Relaxed structures: SrPCl

In SrPCl, every Cl atom was replaced by Br or I. Each began in the structure of SrPCl, and the atoms and the lattice relaxed within its symmetry.

SrPBr (I4mm), held on the lattice of SrPCl, relaxed in PBEsol (GPAW):
{"group": "I4mm", "cell": {"a": 4.181, "c": 9.709}, "sites": [["Br", "2a", 0, 0, 0.6408], ["P", "2a", 0, 0, 0.3933], ["Sr", "2a", 0, 0, 0.966]]}
